HfNb3Si4 (Pmm2)

HfNb3Si4 was derived from HfTi3Si4 (Pmm2; itself made from TiSi by substitution) by replacing Ti by Nb.

The geometry is from PBE (420 eV cutoff) under symmetry constraints. Values from the machine-learned potential PET-OMAD-S follow a separate relaxation.

Computing times, on virtual CPUs of a shared Intel Xeon (Granite Rapids) server
Method | k-points | One run
PBE | 10×5×8 | 2.7 min on 1 CPU
r2SCAN | 10×5×8 | 3.5 min on 1 CPU
PET-OMAD-S | n/a | under 1 s on 1 CPU
One run is the wall time to compute the 8-atom cell from scratch, at fixed geometry with those k-points, plus any analysis of its bands, orbitals and charges, which differs between methods.

A machine-learned potential finds that this structure, once disturbed, distorts and gains at least 45 meV per atom. The density of states is a broadened average over interpolated bands, and can be 20% or more from the value at the Fermi level itself.

Property | Method and value
Formation energy (eV/atom) | PBE gives −0.368, PET-OMAD-S gives −0.459
Volume per atom (Å³) | PBE gives 16.38, PET-OMAD-S gives 16.13
Bulk modulus (GPa) | PET-OMAD-S gives 156
Density of states at E_F (states/eV per atom) | PBE gives 0.48

It has no band gap in PBE, and the states at the Fermi level are mainly Nb d.

At 0 K, PET-OMAD-S finds it unstable, with imaginary vibration in a supercell of 64 atoms (down to 50i cm⁻¹).

data_HfNb3Si4
_symmetry_space_group_name_H-M 'Pmm2'
_symmetry_Int_Tables_number 25
_cell_length_a 3.593
_cell_length_b 7.667
_cell_length_c 4.758
_cell_angle_alpha 90
_cell_angle_beta 90
_cell_angle_gamma 90
loop_
_atom_site_label
_atom_site_fract_x
_atom_site_fract_y
_atom_site_fract_z
Si1 0 0.2554 0.578
Si2 0.5 0.2517 0.074
Nb1 0 0.5 0.0258
Nb2 0.5 0.5 0.5247
Nb3 0 0 0.0245
Hf1 0.5 0 0.5272